Relaxed structures: Cd5SeTe4

Biaxial strain was applied to Cd5SeTe4 in the (0001) plane. Positive strain is tensile. Indices refer to the conventional cell of the ordered crystal (R3m). On the cubic axes of the simpler crystal in which Se and Te aren't told apart, (0001) is of the type {111}. The atoms and the rest of the lattice relaxed, so that the only stress is the imposed one.

Cd5SeTe4 (R3m), relaxed in HSE06:
{"group": "R3m", "cell": {"a": 4.584, "c": 56.105}, "sites": [["Cd", "3a", 0, 0, 0.0003], ["Cd", "3a", 0, 0, 0.1972], ["Cd", "3a", 0, 0, 0.3943], ["Cd", "3a", 0, 0, 0.5987], ["Cd", "3a", 0, 0, 0.7957], ["Se", "3a", 0, 0, 0.3468], ["Te", "3a", 0, 0, 0.1467], ["Te", "3a", 0, 0, 0.5482], ["Te", "3a", 0, 0, 0.7452], ["Te", "3a", 0, 0, 0.9496]]}

Cd5SeTe4 (R3m), relaxed in r2SCAN0:
{"group": "R3m", "cell": {"a": 4.557, "c": 55.836}, "sites": [["Cd", "3a", 0, 0, 0.0004], ["Cd", "3a", 0, 0, 0.1972], ["Cd", "3a", 0, 0, 0.3942], ["Cd", "3a", 0, 0, 0.5988], ["Cd", "3a", 0, 0, 0.7957], ["Se", "3a", 0, 0, 0.3467], ["Te", "3a", 0, 0, 0.1467], ["Te", "3a", 0, 0, 0.5482], ["Te", "3a", 0, 0, 0.7451], ["Te", "3a", 0, 0, 0.9497]]}

Cd5SeTe4 (R3m), -1% biaxial strain in the (0001) plane, relaxed in HSE06:
{"group": "R3m", "cell": {"a": 4.538, "c": 56.548}, "sites": [["Cd", "3a", 0, 0, 0.2045], ["Cd", "3a", 0, 0, 0.4015], ["Cd", "3a", 0, 0, 0.606], ["Cd", "3a", 0, 0, 0.803], ["Cd", "3a", 0, 0, 0.9999], ["Se", "3a", 0, 0, 0.653], ["Te", "3a", 0, 0, 0.0501], ["Te", "3a", 0, 0, 0.2546], ["Te", "3a", 0, 0, 0.4516], ["Te", "3a", 0, 0, 0.8531]]}

Cd5SeTe4 (R3m), -1% biaxial strain in the (0001) plane, relaxed in PBEsol:
{"group": "R3m", "cell": {"a": 4.489, "c": 55.922}, "sites": [["Cd", "3a", 0, 0, 0.2046], ["Cd", "3a", 0, 0, 0.4015], ["Cd", "3a", 0, 0, 0.606], ["Cd", "3a", 0, 0, 0.803], ["Cd", "3a", 0, 0, 0.9998], ["Se", "3a", 0, 0, 0.6531], ["Te", "3a", 0, 0, 0.0501], ["Te", "3a", 0, 0, 0.2546], ["Te", "3a", 0, 0, 0.4515], ["Te", "3a", 0, 0, 0.8531]]}

Cd5SeTe4 (R3m), -1% biaxial strain in the (0001) plane, relaxed in r2SCAN:
{"group": "R3m", "cell": {"a": 4.534, "c": 56.494}, "sites": [["Cd", "3a", 0, 0, 0.0002], ["Cd", "3a", 0, 0, 0.197], ["Cd", "3a", 0, 0, 0.3939], ["Cd", "3a", 0, 0, 0.5985], ["Cd", "3a", 0, 0, 0.7954], ["Se", "3a", 0, 0, 0.3469], ["Te", "3a", 0, 0, 0.1469], ["Te", "3a", 0, 0, 0.5485], ["Te", "3a", 0, 0, 0.7454], ["Te", "3a", 0, 0, 0.95]]}

Cd5SeTe4 (R3m), -1% biaxial strain in the (0001) plane, relaxed in r2SCAN0:
{"group": "R3m", "cell": {"a": 4.511, "c": 56.295}, "sites": [["Cd", "3a", 0, 0, 0.0002], ["Cd", "3a", 0, 0, 0.197], ["Cd", "3a", 0, 0, 0.394], ["Cd", "3a", 0, 0, 0.5985], ["Cd", "3a", 0, 0, 0.7954], ["Se", "3a", 0, 0, 0.347], ["Te", "3a", 0, 0, 0.1469], ["Te", "3a", 0, 0, 0.5485], ["Te", "3a", 0, 0, 0.7454], ["Te", "3a", 0, 0, 0.95]]}

Cd5SeTe4 (R3m), -2% biaxial strain in the (0001) plane, relaxed in HSE06:
{"group": "R3m", "cell": {"a": 4.492, "c": 57.001}, "sites": [["Cd", "3a", 0, 0, 0.0001], ["Cd", "3a", 0, 0, 0.2047], ["Cd", "3a", 0, 0, 0.4018], ["Cd", "3a", 0, 0, 0.6062], ["Cd", "3a", 0, 0, 0.8032], ["Se", "3a", 0, 0, 0.6528], ["Te", "3a", 0, 0, 0.0499], ["Te", "3a", 0, 0, 0.2543], ["Te", "3a", 0, 0, 0.4513], ["Te", "3a", 0, 0, 0.8528]]}

Cd5SeTe4 (R3m), -2% biaxial strain in the (0001) plane, relaxed in PBEsol:
{"group": "R3m", "cell": {"a": 4.444, "c": 56.399}, "sites": [["Cd", "3a", 0, 0, 0.1967], ["Cd", "3a", 0, 0, 0.3937], ["Cd", "3a", 0, 0, 0.5982], ["Cd", "3a", 0, 0, 0.7952], ["Cd", "3a", 0, 0, 0], ["Se", "3a", 0, 0, 0.3471], ["Te", "3a", 0, 0, 0.1472], ["Te", "3a", 0, 0, 0.5487], ["Te", "3a", 0, 0, 0.7457], ["Te", "3a", 0, 0, 0.9502]]}

Cd5SeTe4 (R3m), -2% biaxial strain in the (0001) plane, relaxed in r2SCAN:
{"group": "R3m", "cell": {"a": 4.488, "c": 56.967}, "sites": [["Cd", "3a", 0, 0, 0], ["Cd", "3a", 0, 0, 0.1967], ["Cd", "3a", 0, 0, 0.3937], ["Cd", "3a", 0, 0, 0.5983], ["Cd", "3a", 0, 0, 0.7952], ["Se", "3a", 0, 0, 0.3472], ["Te", "3a", 0, 0, 0.1472], ["Te", "3a", 0, 0, 0.5487], ["Te", "3a", 0, 0, 0.7456], ["Te", "3a", 0, 0, 0.9502]]}

Cd5SeTe4 (R3m), -2% biaxial strain in the (0001) plane, relaxed in r2SCAN0:
{"group": "R3m", "cell": {"a": 4.466, "c": 56.763}, "sites": [["Cd", "3a", 0, 0, 0], ["Cd", "3a", 0, 0, 0.2048], ["Cd", "3a", 0, 0, 0.4018], ["Cd", "3a", 0, 0, 0.6063], ["Cd", "3a", 0, 0, 0.8033], ["Se", "3a", 0, 0, 0.6528], ["Te", "3a", 0, 0, 0.0498], ["Te", "3a", 0, 0, 0.2543], ["Te", "3a", 0, 0, 0.4513], ["Te", "3a", 0, 0, 0.8528]]}

Cd5SeTe4 (R3m), -3% biaxial strain in the (0001) plane, relaxed in HSE06:
{"group": "R3m", "cell": {"a": 4.446, "c": 57.462}, "sites": [["Cd", "3a", 0, 0, 0.1965], ["Cd", "3a", 0, 0, 0.3936], ["Cd", "3a", 0, 0, 0.598], ["Cd", "3a", 0, 0, 0.795], ["Cd", "3a", 0, 0, 0.9997], ["Se", "3a", 0, 0, 0.3474], ["Te", "3a", 0, 0, 0.1474], ["Te", "3a", 0, 0, 0.5489], ["Te", "3a", 0, 0, 0.7459], ["Te", "3a", 0, 0, 0.9504]]}

Cd5SeTe4 (R3m), -3% biaxial strain in the (0001) plane, relaxed in PBEsol:
{"group": "R3m", "cell": {"a": 4.398, "c": 56.899}, "sites": [["Cd", "3a", 0, 0, 0.0003], ["Cd", "3a", 0, 0, 0.2051], ["Cd", "3a", 0, 0, 0.4021], ["Cd", "3a", 0, 0, 0.6065], ["Cd", "3a", 0, 0, 0.8036], ["Se", "3a", 0, 0, 0.6526], ["Te", "3a", 0, 0, 0.0496], ["Te", "3a", 0, 0, 0.254], ["Te", "3a", 0, 0, 0.451], ["Te", "3a", 0, 0, 0.8525]]}

Cd5SeTe4 (R3m), -3% biaxial strain in the (0001) plane, relaxed in r2SCAN:
{"group": "R3m", "cell": {"a": 4.442, "c": 57.446}, "sites": [["Cd", "3a", 0, 0, 0.0002], ["Cd", "3a", 0, 0, 0.2051], ["Cd", "3a", 0, 0, 0.402], ["Cd", "3a", 0, 0, 0.6065], ["Cd", "3a", 0, 0, 0.8035], ["Se", "3a", 0, 0, 0.6526], ["Te", "3a", 0, 0, 0.0495], ["Te", "3a", 0, 0, 0.2541], ["Te", "3a", 0, 0, 0.451], ["Te", "3a", 0, 0, 0.8526]]}

Cd5SeTe4 (R3m), -3% biaxial strain in the (0001) plane, relaxed in r2SCAN+D3(BJ)-ATM:
{"group": "R3m", "cell": {"a": 4.421, "c": 57.228}, "sites": [["Cd", "3a", 0, 0, 0.1964], ["Cd", "3a", 0, 0, 0.3934], ["Cd", "3a", 0, 0, 0.5979], ["Cd", "3a", 0, 0, 0.7949], ["Cd", "3a", 0, 0, 0.9998], ["Se", "3a", 0, 0, 0.3474], ["Te", "3a", 0, 0, 0.1475], ["Te", "3a", 0, 0, 0.549], ["Te", "3a", 0, 0, 0.7459], ["Te", "3a", 0, 0, 0.9505]]}

Cd5SeTe4 (R3m), -3% biaxial strain in the (0001) plane, relaxed in r2SCAN0:
{"group": "R3m", "cell": {"a": 4.42, "c": 57.236}, "sites": [["Cd", "3a", 0, 0, 0.0003], ["Cd", "3a", 0, 0, 0.2051], ["Cd", "3a", 0, 0, 0.402], ["Cd", "3a", 0, 0, 0.6065], ["Cd", "3a", 0, 0, 0.8036], ["Se", "3a", 0, 0, 0.6526], ["Te", "3a", 0, 0, 0.0495], ["Te", "3a", 0, 0, 0.2541], ["Te", "3a", 0, 0, 0.451], ["Te", "3a", 0, 0, 0.8525]]}

Cd5SeTe4 (R3m), -3% biaxial strain in the (0001) plane, other dimensions held, relaxed in HSE06:
{"group": "R3m", "cell": {"a": 4.446, "c": 56.105}, "sites": [["Cd", "3a", 0, 0, 0.0001], ["Cd", "3a", 0, 0, 0.1968], ["Cd", "3a", 0, 0, 0.3938], ["Cd", "3a", 0, 0, 0.5983], ["Cd", "3a", 0, 0, 0.7952], ["Se", "3a", 0, 0, 0.347], ["Te", "3a", 0, 0, 0.1471], ["Te", "3a", 0, 0, 0.5487], ["Te", "3a", 0, 0, 0.7456], ["Te", "3a", 0, 0, 0.9502]]}

Cd5SeTe4 (R3m), -3% biaxial strain in the (0001) plane, other dimensions held, relaxed in PBEsol:
{"group": "R3m", "cell": {"a": 4.398, "c": 55.449}, "sites": [["Cd", "3a", 0, 0, 0.2048], ["Cd", "3a", 0, 0, 0.4017], ["Cd", "3a", 0, 0, 0.6063], ["Cd", "3a", 0, 0, 0.8032], ["Cd", "3a", 0, 0, 0.9998], ["Se", "3a", 0, 0, 0.6531], ["Te", "3a", 0, 0, 0.0497], ["Te", "3a", 0, 0, 0.2544], ["Te", "3a", 0, 0, 0.4513], ["Te", "3a", 0, 0, 0.8528]]}

Cd5SeTe4 (R3m), -3% biaxial strain in the (0001) plane, other dimensions held, relaxed in r2SCAN:
{"group": "R3m", "cell": {"a": 4.442, "c": 56.034}, "sites": [["Cd", "3a", 0, 0, 0.2048], ["Cd", "3a", 0, 0, 0.4016], ["Cd", "3a", 0, 0, 0.6063], ["Cd", "3a", 0, 0, 0.8032], ["Cd", "3a", 0, 0, 0.9998], ["Se", "3a", 0, 0, 0.6531], ["Te", "3a", 0, 0, 0.0497], ["Te", "3a", 0, 0, 0.2545], ["Te", "3a", 0, 0, 0.4513], ["Te", "3a", 0, 0, 0.8529]]}

Cd5SeTe4 (R3m), -3% biaxial strain in the (0001) plane, other dimensions held, relaxed in r2SCAN0:
{"group": "R3m", "cell": {"a": 4.42, "c": 55.837}, "sites": [["Cd", "3a", 0, 0, 0.2048], ["Cd", "3a", 0, 0, 0.4017], ["Cd", "3a", 0, 0, 0.6063], ["Cd", "3a", 0, 0, 0.8032], ["Cd", "3a", 0, 0, 0.9999], ["Se", "3a", 0, 0, 0.653], ["Te", "3a", 0, 0, 0.0497], ["Te", "3a", 0, 0, 0.2544], ["Te", "3a", 0, 0, 0.4513], ["Te", "3a", 0, 0, 0.8528]]}
